Relaxed structures: Ba3Sr3Ca8

One point defect at a time was put into Ba3Sr3Ca8: Ca vacancy (next to 2 Ba, 6 Ca and 4 Sr); Ca vacancy (next to 4 Ba, 6 Ca and 2 Sr); Ba vacancy (next to 2 Ba, 6 Ca and 4 Sr). The perfect cell has 28 atoms. Its lattice was held, and the atoms relaxed.

Ba3Sr3Ca8 (P-1), relaxed in r2SCAN:
{"group": "P-1", "cell": {"a": 5.859, "b": 11.012, "c": 12.447, "alpha": 105.15, "beta": 103.61, "gamma": 105.43}, "sites": [["Ba", "1a", 0, 0, 0], ["Ba", "2i", 0.289, 0.211, 0.367], ["Ca", "2i", 0.1345, 0.851, 0.4183], ["Ca", "2i", 0.14, 0.3566, 0.9232], ["Ca", "2i", 0.421, 0.571, 0.2707], ["Ca", "2i", 0.4264, 0.0804, 0.7725], ["Sr", "1g", 0, 0.5, 0.5], ["Sr", "2i", 0.2874, 0.7086, 0.8664]]}

Ba3Sr3Ca8 (P-1), relaxed in PBEsol:
{"group": "P-1", "cell": {"a": 5.66, "b": 10.752, "c": 12.134, "alpha": 67.81, "beta": 76.51, "gamma": 74.74}, "sites": [["Ba", "1a", 0, 0, 0], ["Ba", "2i", 0.0775, 0.2096, 0.6358], ["Ca", "2i", 0.1492, 0.4271, 0.2747], ["Ca", "2i", 0.2168, 0.6425, 0.9243], ["Ca", "2i", 0.2837, 0.8529, 0.5797], ["Ca", "2i", 0.3476, 0.0804, 0.224], ["Sr", "1h", 0.5, 0.5, 0.5], ["Sr", "2i", 0.4218, 0.292, 0.8637]]}

Ba3Sr3Ca8 (P-1), relaxed in r2SCAN+rVV10:
{"group": "P-1", "cell": {"a": 5.822, "b": 10.937, "c": 12.39, "alpha": 105.27, "beta": 103.59, "gamma": 105.44}, "sites": [["Ba", "1a", 0, 0, 0], ["Ba", "2i", 0.2885, 0.2107, 0.3663], ["Ca", "2i", 0.1349, 0.8514, 0.4189], ["Ca", "2i", 0.1401, 0.3567, 0.9233], ["Ca", "2i", 0.4213, 0.571, 0.2713], ["Ca", "2i", 0.4266, 0.0803, 0.7729], ["Sr", "1g", 0, 0.5, 0.5], ["Sr", "2i", 0.2875, 0.709, 0.8662]]}

A neutral Ca vacancy (next to 2 Ba, 6 Ca and 4 Sr) in Ba3Sr3Ca8 (P-1), 28-atom cell, relaxed in r2SCAN:
27
Lattice="-10.615 2.9294 -0.071 0 11.7177 0 -4.106 -2.9294 -11.379" pbc="T T T"
Ba -4.207 2.961 -11.363
Ba -4.112 8.756 -11.357
Ca -10.621 -0.009 -10.597
Ca -10.646 5.864 -10.51
Sr -6.659 -0.037 -9.869
Sr -6.638 5.897 -9.814
Ca -12.952 2.913 -8.876
Ca -12.931 8.806 -8.848
Ca -9.056 2.936 -8.377
Ca -9.047 8.784 -8.339
Ba -4.82 2.929 -7.226
Ba -4.836 8.794 -7.031
Ca -11.395 5.85 -6.672
Ca -11.403 11.727 -6.708
Sr -7.362 0.075 -5.767
Sr -7.372 5.788 -5.728
Ca -3.231 0.122 -4.802
Ca -3.238 5.74 -4.8
Ba -9.89 8.814 -4.255
Ba -9.88 2.902 -4.195
Ca -5.664 2.926 -3.109
Ca -1.765 2.935 -2.555
Ca -1.87 8.781 -2.647
Sr -8.072 5.924 -1.578
Sr -8.044 11.645 -1.597
Ca -4.118 5.888 -0.915
Ca -4.093 11.691 -0.921

A neutral Ca vacancy (next to 2 Ba, 6 Ca and 4 Sr) in Ba3Sr3Ca8 (P-1), 28-atom cell, relaxed in PBEsol:
27
Lattice="-10.3727 2.8302 -0.0186 0 11.3207 0 -3.9578 -2.8302 -11.1157" pbc="T T T"
Ba -4.039 2.846 -11.1
Ca -10.329 -0.006 -10.331
Ca -10.343 5.664 -10.231
Sr -6.464 -0.029 -9.603
Sr -6.424 5.692 -9.548
Ca -12.622 2.823 -8.66
Ca -12.613 8.498 -8.633
Ca -8.805 2.835 -8.097
Ca -8.812 8.488 -8.08
Ba -4.693 2.821 -7.057
Ba -4.677 8.503 -6.971
Ca -11.114 11.329 -6.487
Ca -11.128 5.651 -6.449
Sr -7.159 0.008 -5.574
Sr -7.167 5.653 -5.559
Ca -3.134 0.07 -4.696
Ca -3.162 5.594 -4.697
Ba -9.676 8.505 -4.087
Ba -9.617 2.815 -4.048
Ca -5.522 2.825 -3.049
Ca -1.714 2.835 -2.472
Ca -1.767 8.486 -2.534
Sr -7.873 5.737 -1.543
Sr -7.866 11.24 -1.549
Ca -4.017 5.705 -0.866
Ca -4.006 11.277 -0.872
Ba -10.369 14.134 -0.029

A neutral Ca vacancy (next to 2 Ba, 6 Ca and 4 Sr) in Ba3Sr3Ca8 (P-1), 28-atom cell, relaxed in r2SCAN+rVV10:
27
Lattice="-10.5422 2.9111 -0.0872 0 11.6444 0 -4.0955 -2.9111 -11.3254" pbc="T T T"
Ba -4.203 2.942 -11.306
Ba -4.099 8.701 -11.307
Ca -10.564 -0.008 -10.563
Ca -10.589 5.828 -10.478
Sr -6.624 -0.038 -9.826
Sr -6.601 5.862 -9.766
Ca -12.88 2.894 -8.854
Ca -12.86 8.751 -8.829
Ca -9.002 2.918 -8.34
Ca -8.997 8.729 -8.304
Ba -4.795 2.911 -7.199
Ba -4.814 8.739 -7.004
Ca -11.325 5.813 -6.65
Ca -11.333 11.653 -6.686
Sr -7.316 0.069 -5.746
Sr -7.327 5.758 -5.703
Ca -3.22 0.112 -4.784
Ca -3.224 5.713 -4.783
Ba -9.818 2.883 -4.182
Ba -9.825 8.759 -4.24
Ca -5.634 2.907 -3.107
Ca -1.864 8.726 -2.631
Ca -1.757 2.917 -2.543
Sr -8.024 5.896 -1.588
Sr -7.994 11.562 -1.61
Ca -4.096 5.857 -0.918
Ca -4.069 11.612 -0.923

A neutral Ca vacancy (next to 4 Ba, 6 Ca and 2 Sr) in Ba3Sr3Ca8 (P-1), 28-atom cell, relaxed in r2SCAN:
27
Lattice="-10.615 2.9294 -0.071 0 11.7177 0 -4.106 -2.9294 -11.379" pbc="T T T"
Ca -10.642 0.019 -10.574
Ca -10.703 5.831 -10.511
Sr -6.625 0.019 -9.917
Sr -6.767 5.841 -9.884
Ca -12.981 2.932 -8.861
Ca -12.942 8.784 -8.854
Ca -9.081 8.801 -8.355
Ca -9.073 2.915 -8.299
Ba -4.911 8.744 -7.319
Ba -4.809 2.978 -7.244
Ca -11.432 11.718 -6.775
Ca -11.402 5.855 -6.607
Sr -7.278 0.004 -5.756
Sr -7.364 5.856 -5.668
Ca -3.285 -0.05 -4.763
Ca -3.26 5.923 -4.737
Ba -9.898 2.806 -4.187
Ba -9.855 8.904 -4.226
Ca -5.637 2.943 -3.136
Ca -5.563 8.773 -3.069
Ca -1.748 2.934 -2.61
Sr -8.148 5.882 -1.576
Sr -7.864 11.693 -1.549
Ca -4.196 5.787 -0.855
Ca -4.057 11.783 -0.865
Ba -0.071 5.975 -0.063
Ba -10.622 14.541 -0.105

A neutral Ca vacancy (next to 4 Ba, 6 Ca and 2 Sr) in Ba3Sr3Ca8 (P-1), 28-atom cell, relaxed in PBEsol:
27
Lattice="-10.3727 2.8302 -0.0186 0 11.3207 0 -3.9578 -2.8302 -11.1157" pbc="T T T"
Ca -10.339 0.014 -10.307
Ca -10.388 5.642 -10.248
Sr -6.422 0.023 -9.65
Sr -6.535 5.638 -9.598
Ca -12.658 2.831 -8.648
Ca -12.614 8.488 -8.63
Ca -8.826 8.501 -8.085
Ca -8.83 2.818 -8.044
Ba -4.758 8.456 -7.153
Ba -4.67 2.867 -7.079
Ca -11.144 11.322 -6.55
Ca -11.132 5.656 -6.39
Sr -7.094 0.001 -5.593
Sr -7.177 5.659 -5.516
Ca -3.171 -0.07 -4.658
Ca -3.159 5.74 -4.64
Ba -9.626 8.603 -4.053
Ba -9.651 2.712 -4.025
Ca -5.483 2.838 -3.075
Ca -5.458 8.481 -3.026
Ca -1.681 2.837 -2.509
Sr -7.946 5.672 -1.529
Sr -7.71 11.309 -1.509
Ca -4.071 5.621 -0.822
Ca -3.97 11.354 -0.822
Ba -0.044 5.775 -0.057
Ba -0.021 11.211 -0.037

A neutral Ca vacancy (next to 4 Ba, 6 Ca and 2 Sr) in Ba3Sr3Ca8 (P-1), 28-atom cell, relaxed in r2SCAN+rVV10:
27
Lattice="-10.5422 2.9111 -0.0872 0 11.6444 0 -4.0955 -2.9111 -11.3254" pbc="T T T"
Ca -10.585 0.018 -10.535
Ca -10.648 5.796 -10.471
Sr -6.588 0.02 -9.877
Sr -6.729 5.803 -9.843
Ca -12.912 2.912 -8.839
Ca -12.87 8.73 -8.831
Ca -9.023 2.897 -8.262
Ca -9.031 8.746 -8.317
Ba -4.893 8.688 -7.298
Ba -4.786 2.961 -7.221
Ca -11.369 11.645 -6.745
Ca -11.335 5.819 -6.581
Sr -7.234 0.004 -5.74
Sr -7.326 5.819 -5.647
Ca -3.267 -0.055 -4.748
Ca -3.242 5.892 -4.722
Ba -9.842 2.778 -4.166
Ba -9.796 8.857 -4.207
Ca -5.602 2.924 -3.134
Ca -5.527 8.718 -3.068
Ca -1.735 2.916 -2.595
Sr -8.1 5.845 -1.58
Sr -7.817 11.621 -1.557
Ca -4.164 5.759 -0.86
Ca -4.025 11.7 -0.868
Ba -0.072 5.945 -0.067
Ba -10.551 14.442 -0.124

A neutral Ba vacancy (next to 2 Ba, 6 Ca and 4 Sr) in Ba3Sr3Ca8 (P-1), 28-atom cell, relaxed in r2SCAN:
27
Lattice="-10.615 2.9294 -0.071 0 11.7177 0 -4.106 -2.9294 -11.379" pbc="T T T"
Ca -10.605 5.869 -10.572
Ca -10.471 -0.01 -10.473
Sr -6.404 -0.245 -9.988
Sr -6.466 6.087 -10.014
Ca -12.812 2.933 -8.791
Ca -12.861 8.787 -8.814
Ca -8.934 2.952 -8.366
Ca -9.026 8.773 -8.28
Ba -4.831 2.937 -7.309
Ba -4.748 8.772 -7.231
Ca -11.409 5.865 -6.652
Ca -11.367 11.71 -6.607
Sr -7.36 0 -5.725
Sr -7.36 5.859 -5.725
Ca -3.354 0.008 -4.844
Ca -3.312 5.852 -4.798
Ba -9.973 2.945 -4.219
Ba -9.89 8.781 -4.141
Ca -5.695 2.945 -3.17
Ca -5.787 8.765 -3.084
Ca -1.909 8.784 -2.659
Ca -1.86 2.931 -2.636
Sr -8.317 11.963 -1.462
Sr -8.255 5.631 -1.436
Ca -4.25 11.727 -0.977
Ca -4.116 5.849 -0.878
Ba 0 5.859 0

A neutral Ba vacancy (next to 2 Ba, 6 Ca and 4 Sr) in Ba3Sr3Ca8 (P-1), 28-atom cell, relaxed in PBEsol:
27
Lattice="-10.3727 2.8302 -0.0186 0 11.3207 0 -3.9578 -2.8302 -11.1157" pbc="T T T"
Ca -10.323 5.676 -10.308
Ca -10.173 -0.014 -10.204
Sr -6.211 -0.244 -9.709
Sr -6.274 5.89 -9.745
Ca -12.513 2.809 -8.575
Ca -12.561 8.516 -8.614
Ca -8.706 2.854 -8.121
Ca -8.789 8.473 -8.026
Ba -4.696 2.845 -7.162
Ba -4.62 8.469 -7.019
Ca -11.142 5.68 -6.449
Ca -11.094 11.3 -6.396
Sr -7.165 0 -5.567
Sr -7.165 5.66 -5.567
Ca -3.236 0.021 -4.739
Ca -3.188 5.641 -4.685
Ba -9.71 2.852 -4.115
Ba -9.635 8.476 -3.973
Ca -5.542 2.848 -3.108
Ca -5.624 8.467 -3.014
Ca -1.817 8.511 -2.56
Ca -1.769 2.804 -2.52
Sr -8.056 5.431 -1.389
Sr -8.119 11.565 -1.425
Ca -4.157 11.335 -0.93
Ca -4.007 5.645 -0.826
Ba 0 5.66 0

A neutral Ba vacancy (next to 2 Ba, 6 Ca and 4 Sr) in Ba3Sr3Ca8 (P-1), 28-atom cell, relaxed in r2SCAN+rVV10:
27
Lattice="-10.5422 2.9111 -0.0872 0 11.6444 0 -4.0955 -2.9111 -11.3254" pbc="T T T"
Ca -10.549 5.832 -10.534
Ca -10.409 -0.009 -10.432
Sr -6.354 -0.262 -9.95
Sr -6.416 6.067 -9.977
Ca -12.737 2.909 -8.768
Ca -12.789 8.738 -8.793
Ca -8.874 2.936 -8.335
Ca -8.975 8.716 -8.241
Ba -4.808 2.918 -7.289
Ba -4.724 8.717 -7.199
Ca -11.344 5.83 -6.631
Ca -11.299 11.636 -6.583
Sr -7.319 0 -5.706
Sr -7.319 5.822 -5.706
Ca -3.339 0.009 -4.829
Ca -3.294 5.815 -4.781
Ba -9.914 2.927 -4.214
Ba -9.83 8.726 -4.124
Ca -5.662 2.928 -3.172
Ca -5.764 8.708 -3.078
Ca -1.849 2.906 -2.62
Ca -1.901 8.736 -2.645
Sr -8.284 11.907 -1.462
Sr -8.221 5.577 -1.435
Ca -4.229 11.653 -0.981
Ca -4.089 5.813 -0.879
Ba 0 5.822 0
